Relaxed structures: HfZr2N3

In HfZr2N3, every Zr atom was replaced by Ti, Nb or Mo. Each began in the structure of HfZr2N3, and the atoms and the lattice relaxed within its symmetry.

HfMo2N3 (P-3m1), unstable to distortion according to a learned potential, relaxed in PBEsol (VASP):
{"group": "P-3m1", "cell": {"a": 3.068, "c": 7.62}, "sites": [["Hf", "1b", 0, 0, 0.5], ["Mo", "2d", "1/3", "2/3", 0.174], ["N", "1a", 0, 0, 0], ["N", "2d", "1/3", "2/3", 0.6669]]}
